Trigonal GeZnSi2O6 from first principles

GeZnSi2O6 was modelled from CdZnSn2O6 (R3; itself made from CdSnO3 by substitution) by replacing Sn by Si, then replacing Cd by Ge.

VASP relaxed the cell in PBEsol, with PBE PAW potentials (O, Si, Zn, Ge_d), a 520 eV cutoff, Gaussian smearing of 0.1 eV. That geometry also served for mBJ (VASP). A copy was also relaxed with the machine-learned potential SevenNet-l3i5.

Computing times, on virtual CPUs of a shared server
Method | k-points | One run
PBEsol (VASP) | 8×8×8 | 4.4 min on 2 CPUs
mBJ (VASP) | 8×8×8 | 4.2 min on 4 CPUs
SevenNet-l3i5 | n/a | 1 s on 1 CPU
One run is the wall time to compute the 10-atom cell from scratch, at fixed geometry with those k-points, plus any analysis of its bands, orbitals and charges, which differs between methods.

An atom moved by 0.9 Å as the cell relaxed, so its bonds may not be those that it was built with. The cell's proportions changed by 33% as it relaxed. In PBEsol, the conduction edge lies off the points of symmetry and was only roughly located, which at times puts the electron mass 10% or more off. In PBEsol, the valence edge lies off the points of symmetry and was only roughly located, which at times puts the hole mass 10% or more off.

Property | PBEsol | mBJ | SevenNet-l3i5
Band gap (eV) | 3.14 | 5.30 | n/a
Formation energy (eV/atom) | −2.167 | n/a | −2.052
Volume per atom (Å³) | 12.26 | n/a | 14.58
Bulk modulus (GPa) | n/a | n/a | 38
Harmonic-mean electron mass (m_e) | 0.994 | 1.251 | n/a
Harmonic-mean hole mass (m_e) | 1.32 | 1.76 | n/a

In PBEsol the gap is indirect; the valence edge is mainly O p and Ge s.

At 0 K, SevenNet-l3i5 finds no imaginary vibration in a supercell of 80 atoms.

The crystal is trigonal, R3 (No. 146, hexagonal axes), with a = 4.739 Å, c = 18.905 Å. Its sites are O 9b (0.3332, 0.3098, 0.2155), 9b (0.3332, 0.0520, 0.1117); Zn 3a (0, 0, 0.4216); Ge 3a (0, 0, 0.6036); Si 3a (0, 0, 0.8299), 3a (0, 0, 0.1632). Zn has 3 O at 1.88 Å; Si has 6 O at 1.76 to 1.82 Å; Ge has 3 O at 1.98 Å.